Crystal record: Sr2MoRhO6 (R-3)

This crystal was derived from Sr2RuRhO6 (R-3) by replacing Ru by Mo.

VASP relaxed the cell in r2SCAN, with PBE PAW potentials (O, Sr_sv, Mo_sv, Rh_pv), a 520 eV cutoff, Gaussian smearing of 0.1 eV. That geometry also served for RPA@r2SCAN (VASP). A copy was also relaxed with PBEsol (Quantum ESPRESSO) and the machine-learned potential CHGNet 0.3.0.

Computing times, on virtual CPUs of a shared Intel Xeon server
Method | k-points | One run
r2SCAN (VASP) | 7×7×7 | not given
PBEsol (Quantum ESPRESSO) | 7×7×7 | 1.7 min on 8 CPUs
mBEEF (VASP) | 7×7×7 | not given
RPA@r2SCAN (VASP) | n/a | not given
CHGNet 0.3.0 | n/a | under 1 s on 1 CPU
PBEsol+DMFT (w2dynamics) | 8×8×8 | not given
One run is the wall time to compute the 10-atom cell from scratch, at fixed geometry with those k-points, plus any analysis of its bands, orbitals and charges, which differs between methods. The RPA's time for a cell covers about twenty starts of its program, on the primitive cell and several k-meshes, which count as one run. DMFT's k-points and times are for primitive cells, which can have fewer atoms, and one run covers its bands and all the iterations of its loop.

The RPA's numerical error is about 5 meV per atom in a crystal with a clear gap and 15 in one without (40 in a magnetic metal), or at times three times that, so it doesn't resolve smaller differences. The density of states is a broadened average over interpolated bands, and can be 20% or more from the value at the Fermi level itself.

data_Sr2MoRhO6
_symmetry_space_group_name_H-M 'R-3'
_symmetry_Int_Tables_number 148
_cell_length_a 5.661
_cell_length_b 5.661
_cell_length_c 13.498
_cell_angle_alpha 90
_cell_angle_beta 90
_cell_angle_gamma 120
loop_
_atom_site_label
_atom_site_fract_x
_atom_site_fract_y
_atom_site_fract_z
O1 0.2327 0.3487 0.0845
Sr1 0 0 0.2491
Mo1 0 0 0.5
Rh1 0 0 0

Property | r2SCAN | PBEsol | RPA@r2SCAN | CHGNet 0.3.0
Formation energy (eV/atom) | −2.391 | −2.226 | −2.267 | n/a
Volume per atom (Å³) | 12.49 | 12.21 | n/a | 12.78
Density of states at E_F (states/eV per atom) | 0.36 | 0.36 | n/a | n/a

It has no band gap in r2SCAN, and the states at the Fermi level are mainly Mo d and Rh d. Dynamical mean-field theory (PBEsol+DMFT in w2dynamics; U = 3.7 eV and J = 0.53 eV on Mo d; U = 4.5 eV and J = 0.67 eV on Rh d; a static U of 8 eV on O p) describes the paramagnet at 600 K. Such results depend on U and J, and some true Mott insulators stay metals. The paramagnet is a metal whose quasiparticles are damped, so its mass enhancement is rough. It has a mass enhancement of 1.7 and no large unscreened d moment.

At 0 K, CHGNet 0.3.0 finds it unstable, with imaginary vibration at the zone centre (down to 38i cm⁻¹).